Relaxed structures: W5MoIr5Cu

One point defect at a time was put into W5MoIr5Cu: W vacancy (site 1 of 5); Ir-on-W antisite (site 3 of 5). The perfect cell has 24 atoms. Its lattice was held, and the atoms relaxed.

W5MoIr5Cu (Pm), relaxed in r2SCAN:
{"group": "Pm", "cell": {"a": 5.556, "b": 4.436, "c": 7.297, "beta": 101.72}, "sites": [["Cu", "1a", 0.278, 0, 0.6106], ["Ir", "1a", 0.6155, 0, 0.9394], ["Ir", "1a", 0.952, 0, 0.2764], ["Ir", "1b", 0.0612, 0.5, 0.719], ["Ir", "1b", 0.3845, 0.5, 0.0587], ["Ir", "1b", 0.7163, 0.5, 0.3919], ["Mo", "1a", 0.1159, 0, 0.9423], ["W", "1a", 0.4441, 0, 0.277], ["W", "1a", 0.781, 0, 0.6128], ["W", "1b", 0.21, 0.5, 0.3885], ["W", "1b", 0.5507, 0.5, 0.7277], ["W", "1b", 0.8907, 0.5, 0.0558]]}

W5MoIr5Cu (Pm), relaxed in PBEsol:
{"group": "Pm", "cell": {"a": 5.532, "b": 4.42, "c": 7.267, "beta": 101.66}, "sites": [["Cu", "1a", 0.278, 0, 0.6107], ["Ir", "1a", 0.6154, 0, 0.9398], ["Ir", "1a", 0.9517, 0, 0.2762], ["Ir", "1b", 0.0605, 0.5, 0.7194], ["Ir", "1b", 0.3846, 0.5, 0.0585], ["Ir", "1b", 0.7169, 0.5, 0.3917], ["Mo", "1a", 0.1159, 0, 0.9421], ["W", "1a", 0.4443, 0, 0.2768], ["W", "1a", 0.7812, 0, 0.6126], ["W", "1b", 0.211, 0.5, 0.3892], ["W", "1b", 0.55, 0.5, 0.7271], ["W", "1b", 0.8904, 0.5, 0.056]]}

W5MoIr5Cu (Pm), relaxed in r2SCAN+SOC:
{"group": "Pm", "cell": {"a": 5.558, "b": 4.433, "c": 7.299, "beta": 101.73}, "sites": [["Cu", "1a", 0.2781, 0, 0.6106], ["Ir", "1a", 0.6154, 0, 0.9393], ["Ir", "1a", 0.952, 0, 0.2766], ["Ir", "1b", 0.0612, 0.5, 0.719], ["Ir", "1b", 0.3846, 0.5, 0.0586], ["Ir", "1b", 0.7162, 0.5, 0.3919], ["Mo", "1a", 0.1156, 0, 0.9422], ["W", "1a", 0.444, 0, 0.2767], ["W", "1a", 0.7812, 0, 0.6128], ["W", "1b", 0.2103, 0.5, 0.3886], ["W", "1b", 0.551, 0.5, 0.7277], ["W", "1b", 0.8905, 0.5, 0.0559]]}

A neutral W vacancy (site 1 of 5) in W5MoIr5Cu (Pm), 24-atom cell, relaxed in r2SCAN:
23
Lattice="-5.5561 4.4363 0.025 -5.5561 -4.4363 0.025 4.1059 0 7.1264" pbc="T T T"
W -6.258 -2.231 0.43
W -6.258 2.231 0.43
Ir -3.507 -2.214 0.46
Ir -3.507 2.214 0.46
Ir -6.218 0 2.014
W -3.521 0 2.003
Ir -0.724 0 2
W -4.877 -2.289 2.751
Ir -2.185 -2.247 2.823
Ir -2.185 2.247 2.823
W -4.877 2.289 2.751
W -7.646 0 4.404
Cu -4.899 0 4.361
W -2.111 0 4.387
Cu 0.634 0 4.37
Ir -0.691 -2.233 5.13
Ir -0.691 2.233 5.13
W -3.558 -2.23 5.215
W -3.558 2.23 5.215
Ir -3.493 0 6.718
Mo -0.7 0 6.745
Ir 2.054 0 6.705
Mo -6.25 0 6.777

A neutral W vacancy (site 1 of 5) in W5MoIr5Cu (Pm), 24-atom cell, relaxed in PBEsol:
23
Lattice="-5.5319 4.4205 0.0223 -5.5319 -4.4205 0.0223 4.0915 0 7.1007" pbc="T T T"
W -6.231 -2.219 0.426
W -6.231 2.219 0.426
Ir -3.49 -2.206 0.453
Ir -3.49 2.206 0.453
Ir -6.194 0 2.003
W -3.5 0 1.993
Ir -0.716 0 1.986
W -4.854 -2.282 2.744
W -4.854 2.282 2.744
Ir -2.162 -2.227 2.809
Ir -2.162 2.227 2.809
Cu -4.877 0 4.341
W -7.624 0 4.37
W -2.097 0 4.373
Cu 0.633 0 4.355
Ir -0.693 -2.23 5.115
Ir -0.693 2.23 5.115
W -3.544 -2.223 5.189
W -3.544 2.223 5.189
Ir -3.478 0 6.695
Mo -0.693 0 6.718
Ir 2.052 0 6.68
Mo -6.22 0 6.753

A neutral W vacancy (site 1 of 5) in W5MoIr5Cu (Pm), 24-atom cell, relaxed in r2SCAN+SOC:
23
Lattice="-5.558 4.433 0.0252 -5.558 -4.433 0.0252 4.1071 0 7.1284" pbc="T T T"
W -6.259 -2.223 0.433
W -6.259 2.223 0.433
Ir -3.508 -2.21 0.457
Ir -3.508 2.21 0.457
Ir -6.219 0 2.019
W -3.528 0 1.995
Ir -0.726 0 2
W -4.876 -2.297 2.754
Ir -2.185 -2.243 2.823
Ir -2.185 2.243 2.823
W -4.876 2.297 2.754
W -7.651 0 4.404
Cu -4.9 0 4.363
W -2.112 0 4.386
Cu 0.631 0 4.375
Ir -0.694 -2.233 5.132
Ir -0.694 2.233 5.132
W -3.559 -2.228 5.216
W -3.559 2.228 5.216
Ir -3.496 0 6.723
Mo -0.704 0 6.743
Ir 2.06 0 6.704
Mo -6.251 0 6.787

A neutral Ir-on-W antisite (site 3 of 5) in W5MoIr5Cu (Pm), 24-atom cell, relaxed in r2SCAN:
24
Lattice="-5.5561 4.4363 0.025 -5.5561 -4.4363 0.025 4.1059 0 7.1264" pbc="T T T"
W -6.263 -2.218 0.438
Ir -3.503 -2.218 0.446
W -6.255 2.218 0.435
Ir -3.483 2.218 0.405
W -9.042 -0.011 2.013
Ir -6.216 -0.012 2.005
W -3.486 0.011 1.988
Ir -0.66 0.012 1.98
W -4.918 -2.218 2.828
Ir -2.116 -2.218 2.81
W -4.929 2.218 2.797
Ir -2.119 2.218 2.803
W -7.687 0.009 4.423
Cu -4.897 -0.017 4.384
W -2.131 -0.009 4.398
Cu 0.659 0.017 4.359
Ir -0.688 -2.218 5.135
Ir -0.724 2.218 5.146
Ir -3.575 -2.218 5.163
W -3.576 2.218 5.203
Ir -3.512 0.01 6.737
Mo -0.721 -0.02 6.743
Ir 2.044 -0.01 6.712
Mo -6.277 0.02 6.768

A neutral Ir-on-W antisite (site 3 of 5) in W5MoIr5Cu (Pm), 24-atom cell, relaxed in PBEsol:
24
Lattice="-5.5319 4.4205 0.0223 -5.5319 -4.4205 0.0223 4.0915 0 7.1007" pbc="T T T"
W -6.236 -2.21 0.429
Ir -3.488 -2.21 0.44
W -6.229 2.21 0.43
Ir -3.469 2.21 0.402
W -9.001 -0.011 1.999
Ir -6.189 -0.011 1.993
W -3.469 0.011 1.977
Ir -0.657 0.011 1.971
W -4.894 -2.21 2.818
Ir -2.107 -2.21 2.797
W -4.905 2.21 2.789
Ir -2.107 2.21 2.791
Cu 0.659 0.015 4.342
W -7.647 0.01 4.401
Cu -4.873 -0.015 4.364
W -2.115 -0.01 4.379
Ir -3.555 -2.21 5.142
Ir -0.689 -2.21 5.119
Ir -0.721 2.21 5.129
W -3.559 2.21 5.179
Mo -6.247 0.017 6.737
Ir -3.494 0.01 6.713
Mo -0.715 -0.017 6.714
Ir 2.037 -0.01 6.69

A neutral Ir-on-W antisite (site 3 of 5) in W5MoIr5Cu (Pm), 24-atom cell, relaxed in r2SCAN+SOC:
24
Lattice="-5.558 4.433 0.0252 -5.558 -4.433 0.0252 4.1071 0 7.1284" pbc="T T T"
W -6.267 -2.216 0.437
Ir -3.504 -2.216 0.445
W -6.259 2.216 0.437
Ir -3.484 2.216 0.404
W -9.044 -0.011 2.011
Ir -6.217 -0.012 2.008
W -3.486 0.011 1.986
Ir -0.659 0.012 1.982
W -4.918 -2.216 2.827
Ir -2.119 -2.216 2.813
W -4.928 2.216 2.798
Ir -2.12 2.216 2.806
W -7.69 0.009 4.425
Cu -4.899 -0.017 4.386
W -2.132 -0.009 4.399
Cu 0.659 0.017 4.361
Ir -0.69 -2.216 5.137
Ir -0.724 2.216 5.149
Ir -3.576 -2.216 5.165
W -3.574 2.216 5.207
Ir -3.514 0.01 6.738
Mo -0.724 -0.019 6.744
Ir 2.044 -0.01 6.713
Mo -6.282 0.019 6.769
